Relaxed structures: Rb2MnHgCl6

Films of Rb2MnHgCl6 with (100) faces were cut to different thicknesses. Each has the bulk's composition, and bare surfaces. Indices refer to the conventional cell of the ordered crystal (I4/mmm). On the cubic axes of the simpler crystal in which Mn and Hg aren't told apart, (100) is of the type {110}. The in-plane lattice was held at the bulk's, and all atoms relaxed.

Rb2MnHgCl6 (Fm-3m), spin-polarized, not the ground state, relaxed in PBEsol:
{"group": "Fm-3m", "cell": {"a": 10.207}, "sites": [["Cl", "24e", 0, 0, 0.2592], ["Hg", "4a", 0, 0, 0], ["Mn", "4b", 0, 0, 0.5], ["Rb", "8c", 0.25, 0.25, 0.25]]}

Rb2MnHgCl6 (Fm-3m), spin-polarized, not the ground state, relaxed in r2SCAN+rVV10:
{"group": "Fm-3m", "cell": {"a": 10.249}, "sites": [["Cl", "24e", 0, 0, 0.2576], ["Hg", "4a", 0, 0, 0], ["Mn", "4b", 0, 0, 0.5], ["Rb", "8c", 0.25, 0.25, 0.25]]}

Rb2MnHgCl6 (started in Fm-3m), spin-polarized, not the ground state, relaxed in HSE06:
{"group": "I4/mmm", "cell": {"a": 7.34, "c": 10.384}, "sites": [["Cl", "4e", 0, 0, 0.2566], ["Cl", "8h", 0.2437, 0.2437, 0.5], ["Hg", "2a", 0, 0, 0], ["Mn", "2b", 0, 0, 0.5], ["Rb", "4d", 0, 0.5, 0.25]]}

The (100) surface of Rb2MnHgCl6 (Fm-3m), 7.2 Å film, spin-polarized, not the ground state, relaxed in r2SCAN (doubtful: the run may have ended in a false, metastable or unconverged electronic or spin state):
20
Lattice="7.301 0 0 0 10.3213 0 0 0 20.0678" pbc="T T F"
Cl 2.002 0 6.902
Cl 5.299 0 6.902
Hg 3.65 5.161 7.028
Rb 0 2.28 8.43
Cl 3.65 2.291 8.447
Rb 0 8.042 8.43
Cl 3.65 8.03 8.447
Mn 3.65 0 8.466
Cl 1.608 5.161 9.918
Cl 5.693 5.161 9.918
Cl 2.043 0 10.15
Cl 5.258 0 10.15
Cl 0 2.869 11.621
Rb 3.65 2.881 11.638
Mn 0 5.161 11.601
Rb 3.65 7.44 11.638
Cl 0 7.452 11.621
Hg 0 0 13.04
Cl 1.648 5.161 13.165
Cl 5.653 5.161 13.165

The (100) surface of Rb2MnHgCl6 (Fm-3m), 7.2 Å film, spin-polarized, not the ground state, relaxed in PBEsol:
20
Lattice="7.221 0 0 0 10.1991 0 0 0 20.0678" pbc="T T F"
Cl 1.976 0 6.932
Cl 5.245 0 6.932
Hg 3.611 5.1 7.216
Mn 3.611 0 8.473
Rb 0 2.238 8.462
Cl 3.611 2.267 8.46
Cl 3.611 7.932 8.46
Rb 0 7.961 8.462
Cl 1.586 5.1 9.921
Cl 5.635 5.1 9.921
Cl 2.025 0 10.147
Cl 5.196 0 10.147
Cl 0 2.832 11.608
Rb 3.611 2.861 11.606
Mn 0 5.1 11.595
Rb 3.611 7.338 11.606
Cl 0 7.367 11.608
Hg 0 0 12.851
Cl 1.634 5.1 13.135
Cl 5.587 5.1 13.135

The (100) surface of Rb2MnHgCl6 (Fm-3m), 7.2 Å film, spin-polarized, not the ground state, relaxed in r2SCAN+rVV10 (doubtful: the run may have ended in a false, metastable or unconverged electronic or spin state):
20
Lattice="7.2475 0 0 0 10.249 0 0 0 20.0678" pbc="T T F"
Cl 1.972 0 6.926
Cl 5.275 0 6.926
Hg 3.624 5.124 7.205
Rb 0 2.273 8.431
Rb 0 7.976 8.431
Mn 3.624 0 8.487
Cl 3.624 2.29 8.47
Cl 3.624 7.959 8.47
Cl 1.608 5.124 9.894
Cl 5.639 5.124 9.894
Cl 2.015 0 10.174
Cl 5.232 0 10.174
Cl 0 2.834 11.597
Rb 3.624 2.851 11.637
Mn 0 5.124 11.581
Cl 0 7.414 11.597
Rb 3.624 7.398 11.637
Hg 0 0 12.862
Cl 1.651 5.124 13.142
Cl 5.596 5.124 13.142

The (100) surface of Rb2MnHgCl6 (Fm-3m), 10.8 Å film, spin-polarized, not the ground state, relaxed in r2SCAN:
30
Lattice="7.301 0 0 0 10.3213 0 0 0 23.6781" pbc="T T F"
Cl 1.797 0 6.566
Cl 5.504 0 6.566
Cl 3.65 2.835 7.717
Cl 3.65 7.487 7.717
Mn 3.65 0 7.949
Hg 3.65 5.161 8.148
Rb 0 2.193 8.265
Rb 0 8.128 8.265
Cl 1.984 0 9.978
Cl 5.317 0 9.978
Cl 1.727 5.161 10.062
Cl 5.574 5.161 10.062
Hg 0 0 11.839
Cl 0 2.612 11.839
Rb 3.65 2.563 11.839
Mn 0 5.161 11.839
Cl 0 7.709 11.839
Rb 3.65 7.759 11.839
Cl 1.727 5.161 13.616
Cl 5.574 5.161 13.616
Cl 1.984 0 13.7
Cl 5.317 0 13.7
Rb 0 2.193 15.413
Rb 0 8.128 15.413
Hg 3.65 5.161 15.53
Mn 3.65 0 15.729
Cl 3.65 2.835 15.961
Cl 3.65 7.487 15.961
Cl 1.797 0 17.112
Cl 5.504 0 17.112

The (100) surface of Rb2MnHgCl6 (Fm-3m), 10.8 Å film, spin-polarized, not the ground state, relaxed in PBEsol:
30
Lattice="7.221 0 0 0 10.1991 0 0 0 23.6781" pbc="T T F"
Cl 1.806 0 6.633
Cl 5.415 0 6.633
Cl 3.611 2.783 7.72
Cl 3.611 7.416 7.72
Mn 3.611 0 8.024
Hg 3.611 5.1 8.202
Rb 0 2.163 8.326
Rb 0 8.037 8.326
Cl 1.997 0 9.968
Cl 5.224 0 9.968
Cl 1.7 5.1 10.085
Cl 5.521 5.1 10.085
Hg 0 0 11.839
Rb 3.611 2.534 11.839
Cl 0 2.62 11.839
Mn 0 5.1 11.839
Cl 0 7.579 11.839
Rb 3.611 7.665 11.839
Cl 1.7 5.1 13.593
Cl 5.521 5.1 13.593
Cl 1.997 0 13.71
Cl 5.224 0 13.71
Rb 0 2.163 15.352
Rb 0 8.037 15.352
Hg 3.611 5.1 15.476
Mn 3.611 0 15.654
Cl 3.611 2.783 15.958
Cl 3.611 7.416 15.958
Cl 1.806 0 17.045
Cl 5.415 0 17.045

The (100) surface of Rb2MnHgCl6 (Fm-3m), 10.8 Å film, spin-polarized, not the ground state, relaxed in r2SCAN+rVV10:
30
Lattice="7.2475 0 0 0 10.249 0 0 0 23.6781" pbc="T T F"
Cl 1.766 0 6.6
Cl 5.482 0 6.6
Cl 3.624 2.793 7.768
Cl 3.624 7.456 7.768
Mn 3.624 0 7.968
Hg 3.624 5.124 8.158
Rb 0 2.193 8.319
Rb 0 8.056 8.319
Cl 1.972 0 9.999
Cl 5.275 0 9.999
Cl 1.72 5.124 10.069
Cl 5.527 5.124 10.069
Hg 0 0 11.839
Rb 3.624 2.549 11.839
Cl 0 2.605 11.839
Mn 0 5.124 11.839
Cl 0 7.643 11.839
Rb 3.624 7.7 11.839
Cl 1.72 5.124 13.61
Cl 5.527 5.124 13.61
Cl 1.972 0 13.679
Cl 5.275 0 13.679
Rb 0 2.193 15.359
Rb 0 8.056 15.359
Hg 3.624 5.124 15.52
Mn 3.624 0 15.71
Cl 3.624 2.793 15.91
Cl 3.624 7.456 15.91
Cl 1.766 0 17.078
Cl 5.482 0 17.078

The (100) surface of Rb2MnHgCl6 (Fm-3m), 10.8 Å film, spin-polarized, not the ground state, relaxed in HSE06:
30
Lattice="7.3423 0 0 0 10.381 0 0 0 23.6781" pbc="T T F"
Cl 1.813 0 6.525
Cl 5.529 0 6.525
Cl 3.671 2.897 7.618
Cl 3.671 7.484 7.618
Mn 3.671 0 7.923
Hg 3.671 5.19 8.14
Rb 0 2.178 8.168
Rb 0 8.203 8.168
Cl 1.99 0 9.961
Cl 5.352 0 9.961
Cl 1.74 5.19 10.051
Cl 5.603 5.19 10.051
Hg 0 0 11.839
Cl 0 2.583 11.839
Rb 3.671 2.56 11.839
Mn 0 5.19 11.839
Cl 0 7.798 11.839
Rb 3.671 7.821 11.839
Cl 1.74 5.19 13.627
Cl 5.603 5.19 13.627
Cl 1.99 0 13.718
Cl 5.352 0 13.718
Rb 0 2.178 15.51
Hg 3.671 5.19 15.538
Rb 0 8.203 15.51
Mn 3.671 0 15.755
Cl 3.671 2.897 16.06
Cl 3.671 7.484 16.06
Cl 1.813 0 17.153
Cl 5.529 0 17.153

The (100) surface of Rb2MnHgCl6 (Fm-3m), 14.4 Å film, spin-polarized, not the ground state, relaxed in r2SCAN:
40
Lattice="7.301 0 0 0 10.3213 0 0 0 27.2884" pbc="T T F"
Cl 1.789 0 6.58
Cl 5.512 0 6.58
Cl 3.65 2.835 7.666
Cl 3.65 7.486 7.666
Mn 3.65 0 7.946
Hg 3.65 5.161 8.095
Rb 0 2.215 8.267
Rb 0 8.106 8.267
Cl 1.994 0 9.995
Cl 5.307 0 9.995
Cl 1.717 5.161 9.997
Cl 5.584 5.161 9.997
Hg 0 0 11.794
Cl 0 2.626 11.813
Mn 0 5.161 11.777
Cl 0 7.696 11.813
Rb 3.65 2.577 11.9
Rb 3.65 7.745 11.9
Cl 1.78 5.161 13.534
Cl 5.521 5.161 13.534
Cl 1.871 0 13.754
Cl 5.43 0 13.754
Rb 0 2.584 15.388
Rb 0 7.737 15.388
Mn 3.65 0 15.511
Cl 3.65 2.535 15.475
Hg 3.65 5.161 15.494
Cl 3.65 7.786 15.475
Cl 1.933 0 17.292
Cl 5.368 0 17.292
Cl 1.656 5.161 17.294
Cl 5.645 5.161 17.294
Rb 3.65 2.946 19.022
Rb 3.65 7.376 19.022
Hg 0 0 19.193
Mn 0 5.161 19.342
Cl 0 2.326 19.623
Cl 0 7.996 19.623
Cl 1.861 5.161 20.708
Cl 5.44 5.161 20.708

The (100) surface of Rb2MnHgCl6 (Fm-3m), 14.4 Å film, spin-polarized, not the ground state, relaxed in PBEsol:
40
Lattice="7.221 0 0 0 10.1991 0 0 0 27.2884" pbc="T T F"
Cl 1.783 0 6.665
Cl 5.438 0 6.665
Cl 3.611 2.784 7.692
Cl 3.611 7.415 7.692
Mn 3.611 0 8.024
Hg 3.611 5.1 8.168
Rb 0 2.183 8.335
Rb 0 8.016 8.335
Cl 1.987 0 10.022
Cl 5.234 0 10.022
Cl 1.685 5.1 10.038
Cl 5.536 5.1 10.038
Hg 0 0 11.81
Cl 0 2.616 11.832
Mn 0 5.1 11.795
Cl 0 7.583 11.832
Rb 3.611 2.542 11.936
Rb 3.611 7.657 11.936
Cl 1.754 5.1 13.518
Cl 5.467 5.1 13.518
Cl 1.857 0 13.77
Cl 5.364 0 13.77
Rb 0 2.558 15.352
Rb 0 7.641 15.352
Mn 3.611 0 15.493
Cl 3.611 2.483 15.456
Hg 3.611 5.1 15.478
Cl 3.611 7.716 15.456
Cl 1.926 0 17.251
Cl 5.296 0 17.251
Cl 1.624 5.1 17.266
Cl 5.597 5.1 17.266
Rb 3.611 2.916 18.954
Rb 3.611 7.283 18.954
Hg 0 0 19.121
Mn 0 5.1 19.265
Cl 0 2.315 19.596
Cl 0 7.884 19.596
Cl 1.828 5.1 20.624
Cl 5.393 5.1 20.624

The (100) surface of Rb2MnHgCl6 (Fm-3m), 14.4 Å film, spin-polarized, not the ground state, relaxed in r2SCAN+rVV10:
40
Lattice="7.2475 0 0 0 10.249 0 0 0 27.2884" pbc="T T F"
Cl 1.757 0 6.622
Cl 5.491 0 6.622
Cl 3.624 2.793 7.734
Cl 3.624 7.456 7.734
Mn 3.624 0 7.972
Hg 3.624 5.124 8.129
Rb 0 2.213 8.331
Rb 0 8.036 8.331
Cl 1.985 0 10.025
Cl 5.262 0 10.025
Cl 1.71 5.124 10.022
Cl 5.538 5.124 10.022
Hg 0 0 11.799
Cl 0 2.616 11.835
Mn 0 5.124 11.799
Cl 0 7.633 11.835
Rb 3.624 2.562 11.903
Rb 3.624 7.687 11.903
Cl 1.772 5.124 13.541
Cl 5.475 5.124 13.541
Cl 1.851 0 13.747
Cl 5.396 0 13.747
Rb 0 2.563 15.385
Rb 0 7.686 15.385
Mn 3.624 0 15.489
Cl 3.624 2.509 15.453
Hg 3.624 5.124 15.489
Cl 3.624 7.74 15.453
Cl 1.914 0 17.266
Cl 5.334 0 17.266
Cl 1.638 5.124 17.264
Cl 5.609 5.124 17.264
Rb 3.624 2.911 18.957
Rb 3.624 7.338 18.957
Hg 0 0 19.16
Mn 0 5.124 19.317
Cl 0 2.331 19.554
Cl 0 7.918 19.554
Cl 1.867 5.124 20.666
Cl 5.381 5.124 20.666

The (100) surface of Rb2MnHgCl6 (Fm-3m), 14.4 Å film, spin-polarized, not the ground state, relaxed in HSE06:
40
Lattice="7.3423 0 0 0 10.381 0 0 0 27.2884" pbc="T T F"
Cl 1.803 0 6.538
Cl 5.54 0 6.538
Cl 3.671 2.896 7.549
Cl 3.671 7.485 7.549
Mn 3.671 0 7.914
Hg 3.671 5.19 8.065
Rb 0 2.208 8.167
Rb 0 8.173 8.167
Cl 1.999 0 9.977
Cl 5.343 0 9.977
Cl 1.728 5.19 9.962
Cl 5.614 5.19 9.962
Hg 0 0 11.779
Cl 0 2.605 11.8
Mn 0 5.19 11.752
Cl 0 7.776 11.8
Rb 3.671 2.585 11.911
Rb 3.671 7.796 11.911
Cl 1.792 5.19 13.527
Cl 5.551 5.19 13.527
Cl 1.88 0 13.762
Cl 5.463 0 13.762
Rb 0 2.605 15.377
Rb 0 7.776 15.377
Mn 3.671 0 15.536
Cl 3.671 2.585 15.489
Hg 3.671 5.19 15.509
Cl 3.671 7.796 15.489
Cl 1.943 0 17.327
Cl 5.399 0 17.327
Cl 1.672 5.19 17.311
Cl 5.67 5.19 17.311
Rb 3.671 2.983 19.121
Rb 3.671 7.398 19.121
Hg 0 0 19.224
Mn 0 5.19 19.375
Cl 0 2.295 19.739
Cl 0 8.086 19.739
Cl 1.869 5.19 20.75
Cl 5.474 5.19 20.75
